Pd3PtAg2S6 (P-3m1)

Pd3PtAg2S6 was built from Pd2AgS3 (P-3m1) by replacing 25% of the Pd by Pt in an ordered pattern.

Our DFT code relaxed the cell in HSE06, with our DFT code's soft PAW datasets, plane waves to 420 eV, Gaussian smearing of 0.02 eV. A copy was also relaxed with r2SCAN (our DFT code), r2SCAN+SOC (our DFT code) and the machine-learned potential MACE-MPA-0.

Computing times, on virtual CPUs of a shared AMD EPYC server
Method | k-points | One run
HSE06 (our DFT code) | 4×4×5 | 35 s on 4 CPUs
r2SCAN (our DFT code) | 4×4×5 | 29 s on 1 CPU
r2SCAN+SOC (our DFT code) | 4×4×5 | 36 s on 2 CPUs
LMBJ (VASP) | 4×4×5 | not given
TPSSh (VASP) | 2×2×3 | not given
MACE-MPA-0 | n/a | under 1 s on 1 CPU
One run is the wall time to compute the 12-atom cell from scratch, at fixed geometry with those k-points, plus any analysis of its bands, orbitals and charges, which differs between methods. Semilocal runs correct the energies, forces and stresses of TPSSh (VASP) for a coarse k-mesh, and a single run's time leaves them out.

The formation energy's elemental references include the S8 molecule.

The crystal is trigonal (P-3m1). Its primitive cell in fractional coordinates:
a, b, c = 6.995, 6.995, 5.344 Å; α, β, γ = 90°, 90°, 120°
S 0.1716 0.8284 0.7768
S 0.8284 0.1716 0.2232
S 0.1716 0.3432 0.7768
S 0.8284 0.6568 0.2232
S 0.6568 0.8284 0.7768
S 0.3432 0.1716 0.2232
Pt 0 0 0
Pd 0.5 0 0
Pd 0 0.5 0
Pd 0.5 0.5 0
Ag 0.3333 0.6667 0.3858
Ag 0.6667 0.3333 0.6142

Pt has 6 S at 2.40 Å.

At 0 K, HSE06 finds no imaginary vibration at the zone centre, though MACE-MPA-0 finds it unstable against strain. Its HSE06 energy of mixing from Pd2AgS3 and Pt2AgS3 in the P-3m1 structure is −20 meV/atom.

Property | Method and value
Band gap (eV) | HSE06 gives 1.37, r2SCAN gives 0.70, r2SCAN+SOC gives 0.75
Formation energy (eV/atom) | HSE06 gives −0.389, r2SCAN gives −0.374, r2SCAN+SOC gives −0.372, MACE-MPA-0 gives −0.263
Volume per atom (Å³) | HSE06 gives 18.87, r2SCAN gives 18.57, r2SCAN+SOC gives 18.58, MACE-MPA-0 gives 19.34

PBEsol in our DFT code disagrees on the band gap, giving 0.32 eV.